Relaxed structures: NbNi3

The outermost plane of Nb on both faces of a (0001) film of NbNi3 was replaced by Ti, V or Ta. The film has 24 atoms in its cell. They relaxed, at the in-plane lattice that an earlier step gave it.

A (0001) film of NbNi3, about 13 Å thick, relaxed in PBEsol:
24
Lattice="5.0786 0 0 -2.5393 4.3982 0 0 0 23.8607" pbc="T T F"
Nb 0 0 6.593
Ni -1.249 2.211 6.673
Ni 1.249 2.211 6.673
Ni 0 4.374 6.673
Ni 0 1.466 8.739
Nb 2.539 1.466 8.666
Ni -1.27 3.665 8.739
Ni 1.27 3.665 8.739
Ni 1.238 0.715 10.82
Ni 3.841 0.715 10.82
Ni 2.539 2.969 10.82
Nb 0 2.932 10.954
Nb 2.539 1.466 12.907
Ni 0 1.43 13.041
Ni -1.301 3.683 13.041
Ni 1.301 3.683 13.041
Ni 1.269 0.733 15.122
Ni 3.809 0.733 15.122
Ni 2.539 2.932 15.122
Nb 0 2.932 15.195
Ni 2.539 0.024 17.188
Ni 1.29 2.187 17.188
Ni 3.788 2.187 17.188
Nb 0 0 17.267

A (0001) film of NbNi3, about 13 Å thick, with Ti for the outermost Nb, relaxed in PBEsol:
24
Lattice="5.0786 0 0 -2.5393 4.3982 0 0 0 23.6741" pbc="T T F"
Ti 0 0 6.602
Ni 2.539 0 6.609
Ni -1.27 2.199 6.609
Ni 1.27 2.199 6.609
Ni 0 1.467 8.647
Nb 2.539 1.466 8.595
Ni -1.269 3.665 8.647
Ni 1.269 3.665 8.647
Ni 1.238 0.714 10.739
Ni 3.841 0.714 10.739
Ni 2.539 2.969 10.739
Nb 0 2.932 10.841
Nb 2.539 1.466 12.833
Ni 0 1.429 12.935
Ni -1.302 3.684 12.935
Ni 1.302 3.684 12.935
Ni 1.27 0.733 15.027
Ni 3.809 0.733 15.027
Ni 2.539 2.932 15.027
Nb 0 2.932 15.079
Ti 0 0 17.073
Ni 2.539 0 17.066
Ni -1.27 2.199 17.066
Ni 1.27 2.199 17.066

A (0001) film of NbNi3, about 13 Å thick, with V for the outermost Nb, spin-polarized, relaxed in PBEsol:
24
Lattice="5.0786 0 0 -2.5393 4.3982 0 0 0 23.6741" pbc="T T F"
Ni -1.264 2.202 6.607
Ni 1.264 2.202 6.607
Ni 0 4.392 6.607
V 0 0 6.659
Ni 0 1.463 8.635
Nb 2.539 1.466 8.594
Ni -1.272 3.667 8.635
Ni 1.272 3.667 8.635
Ni 1.238 0.715 10.732
Ni 3.841 0.715 10.732
Ni 2.539 2.969 10.732
Nb 0 2.932 10.852
Nb 2.539 1.466 12.822
Ni 0 1.429 12.942
Ni -1.302 3.684 12.942
Ni 1.302 3.684 12.942
Ni 1.267 0.732 15.039
Ni 3.811 0.732 15.039
Ni 2.539 2.935 15.039
Nb 0 2.932 15.08
V 0 0 17.015
Ni 2.539 0.007 17.067
Ni 1.275 2.196 17.067
Ni 3.803 2.196 17.067

A (0001) film of NbNi3, about 13 Å thick, with Ta for the outermost Nb, relaxed in PBEsol:
24
Lattice="5.0786 0 0 -2.5393 4.3982 0 0 0 23.6741" pbc="T T F"
Ta 0 0 6.549
Ni -1.253 2.209 6.56
Ni 1.253 2.209 6.56
Ni 0 4.379 6.56
Ni 0 1.47 8.639
Nb 2.539 1.466 8.563
Ni -1.266 3.663 8.639
Ni 1.266 3.663 8.639
Ni 1.24 0.716 10.716
Ni 3.838 0.716 10.716
Ni 2.539 2.966 10.716
Nb 0 2.932 10.873
Nb 2.539 1.466 12.801
Ni 0 1.432 12.958
Ni -1.299 3.682 12.958
Ni 1.299 3.682 12.958
Ni 1.273 0.735 15.035
Ni 3.806 0.735 15.035
Ni 2.539 2.928 15.035
Nb 0 2.932 15.112
Ta 0 0 17.125
Ni 2.539 0.02 17.114
Ni 1.287 2.189 17.114
Ni 3.792 2.189 17.114
